Relaxed structures: WTe2

One point defect at a time was put into WTe2: Te vacancy; Te interstitial; Cu interstitial. The perfect cell has 24 atoms. Its lattice was held, and the atoms relaxed.

A neutral Te vacancy in WTe2 (P63/mmc), 24-atom cell, relaxed in rev-vdW-DF2 (VASP):
{"group": "P3m1", "cell": {"a": 7.072, "c": 14.114}, "sites": [["Te", "1a", 0, 0, 0.6077], ["Te", "1c", "2/3", "1/3", 0.1192], ["Te", "1c", "2/3", "1/3", 0.3782], ["Te", "3d", 0.0008, 0.5004, 0.8786], ["Te", "3d", 0.0087, 0.5044, 0.6285], ["Te", "3d", 0.166, 0.3321, 0.1197], ["Te", "3d", 0.1673, 0.3346, 0.3778], ["W", "1a", 0, 0, 0.2496], ["W", "1c", "2/3", "1/3", 0.7522], ["W", "3d", 0.1471, 0.2942, 0.7516], ["W", "3d", 0.5002, 0.0005, 0.2485]]}

A neutral Te interstitial in WTe2 (P63/mmc), 24-atom cell, relaxed in rev-vdW-DF2 (VASP):
{"group": "P-3m1", "cell": {"a": 7.072, "c": 14.114}, "sites": [["Te", "1a", 0, 0, 0], ["Te", "2d", "1/3", "2/3", 0.1368], ["Te", "2d", "1/3", "2/3", 0.4], ["Te", "6i", 0.1637, 0.3274, 0.6008], ["Te", "6i", 0.1726, 0.3452, 0.8516], ["W", "2d", "1/3", "2/3", 0.7199], ["W", "6i", 0.17, 0.34, 0.2706]]}

A neutral Cu interstitial in WTe2 (P63/mmc), 24-atom cell, relaxed in rev-vdW-DF2 (VASP):
{"group": "P3m1", "cell": {"a": 7.072, "c": 14.114}, "sites": [["Cu", "1b", "1/3", "2/3", 0.0461], ["Te", "1a", 0, 0, 0.1063], ["Te", "1a", 0, 0, 0.4061], ["Te", "1b", "1/3", "2/3", 0.6228], ["Te", "1b", "1/3", "2/3", 0.8715], ["Te", "3d", 0.3336, 0.1668, 0.8804], ["Te", "3d", 0.3336, 0.1668, 0.6201], ["Te", "3d", 0.503, 0.0061, 0.3794], ["Te", "3d", 0.5116, 0.0231, 0.1342], ["W", "1a", 0, 0, 0.7504], ["W", "1b", "1/3", "2/3", 0.2544], ["W", "3d", 0.2802, 0.1401, 0.2571], ["W", "3d", 0.5041, 0.0082, 0.7499]]}
